Al5GaPN2Sb3 (Cm)

This crystal was modelled from Ga6PAs2Sb3 (Cm; itself made from GaAs by substitution) by replacing 83.3% of the Ga by Al in an ordered pattern, then replacing As by N.

r2SCAN: meta-GGA DFT (VASP), gave the structure
PBEsol: plane-wave DFT (VASP), relaxed for itself
SevenNet-0: machine-learned potential, relaxed for itself
SG4: plane-wave DFT (VASP), relaxed for itself

Computing times, on virtual CPUs of a shared Intel Xeon server
Method | k-points | One run
r2SCAN (VASP) | 9×9×3 | 3.5 min on 12 CPUs
PBEsol (VASP) | 9×9×3 | 2.8 min on 4 CPUs
SG4 (VASP) | 9×9×3 | 2.8 min on 4 CPUs
LAK (VASP) | 9×9×3 | 11 min on 4 CPUs
HSE06 (VASP) | 5×5×2 | 31 min on 16 CPUs
SevenNet-0 | n/a | under 1 s on 1 CPU
One run is the wall time to compute the 12-atom cell from scratch, at fixed geometry with those k-points, plus any analysis of its bands, orbitals and charges, which differs between methods.

The formation energy's elemental references include orthorhombic P. SG4 is a GGA for solids, built on the semiclassical atom's expansion to fourth order. The density of states is a broadened average over interpolated bands, and can be 20% or more from the value at the Fermi level itself.

Method | Formation energy (eV/atom) | Volume per atom (Å³) | Bulk modulus (GPa) | Density of states within 0.4 eV of E_F (states/eV per atom)
r2SCAN | −0.312 | 20.17 | n/a | 0.09
PBEsol | −0.227 | 19.94 | n/a | 0.14
SevenNet-0 | −0.270 | 20.32 | 63 | n/a
SG4 | −0.155 | 19.71 | n/a | 0.16

It has no band gap in r2SCAN.

At 0 K, SevenNet-0 finds no imaginary vibration in a supercell of 48 atoms.

The crystal is monoclinic (Cm). Its primitive cell in POSCAR format:
Al5GaPN2Sb3
1.0
6.2557 -1.9355 0.0373
6.2557 1.9355 0.0373
-4.4912 0 9.9677
P Al Ga N Sb
1 5 1 2 3
Direct
0.1556 0.1556 0.6767
0.0423 0.0423 0.0659
0.3237 0.3237 0.227
0.6292 0.6292 0.3039
0.3348 0.3348 0.6658
0.6721 0.6721 0.8082
0.0101 0.0101 0.4473
0.4951 0.4951 0.3484
0.1654 0.1654 0.2355
0.8305 0.8305 0.5105
0.5094 0.5094 0.8962
0.8318 0.8318 0.0645